Relaxed structures: NbPtCu

The outermost plane of Cu on both faces of a (11-20) film of NbPtCu was replaced by Li, Mn or Ni. The film has 12 atoms in its cell. They relaxed, at the in-plane lattice that an earlier step gave it.

A (11-20) film of NbPtCu, about 9 Å thick, relaxed in PBEsol:
12
Lattice="7.4814 0 0 0 2.7056 0 0 0 19.4791" pbc="T T F"
Cu 6.156 1.353 6.34
Pt 1.242 1.353 6.542
Nb 3.698 0 6.694
Nb 0.025 0 8.637
Pt 5.05 1.353 8.646
Cu 2.533 1.353 8.696
Nb 3.766 0 10.842
Pt 1.309 1.353 10.833
Cu 6.274 1.353 10.783
Nb 7.438 0 12.785
Pt 4.983 1.353 12.937
Cu 2.415 1.353 13.139

A (11-20) film of NbPtCu, about 9 Å thick, with Li for the outermost Cu, relaxed in PBEsol:
12
Lattice="7.4814 0 0 0 2.7056 0 0 0 19.7992" pbc="T T F"
Li 6.213 1.353 6.078
Pt 1.153 1.353 6.807
Nb 3.513 0 6.898
Pt 5.154 1.353 8.603
Cu 2.55 1.353 8.942
Nb 0.121 0 8.952
Nb 3.862 0 10.847
Cu 6.29 1.353 10.857
Pt 1.413 1.353 11.197
Nb 7.254 0 12.902
Pt 4.894 1.353 12.993
Li 2.472 1.353 13.721

A (11-20) film of NbPtCu, about 9 Å thick, with Mn for the outermost Cu, spin-polarized, relaxed in PBEsol:
12
Lattice="7.4814 0 0 0 2.7056 0 0 0 19.7992" pbc="T T F"
Mn 6.092 1.353 6.339
Pt 1.185 1.353 6.725
Nb 3.656 0 6.828
Pt 5.112 1.353 8.749
Nb 0.091 0 8.864
Cu 2.567 1.353 8.868
Nb 3.832 0 10.935
Cu 6.308 1.353 10.931
Pt 1.372 1.353 11.05
Nb 7.397 0 12.971
Pt 4.926 1.353 13.075
Mn 2.351 1.353 13.46

A (11-20) film of NbPtCu, about 9 Å thick, with Ni for the outermost Cu, relaxed in PBEsol:
12
Lattice="7.4814 0 0 0 2.7056 0 0 0 19.7992" pbc="T T F"
Pt 1.273 1.353 6.638
Ni 6.17 1.353 6.641
Nb 3.798 0 6.856
Nb 7.439 0 8.726
Cu 2.507 1.353 8.803
Pt 4.999 1.353 8.893
Pt 1.258 1.353 10.907
Cu 6.247 1.353 10.996
Nb 3.698 0 11.073
Nb 0.057 0 12.943
Ni 2.429 1.353 13.159
Pt 5.013 1.353 13.161
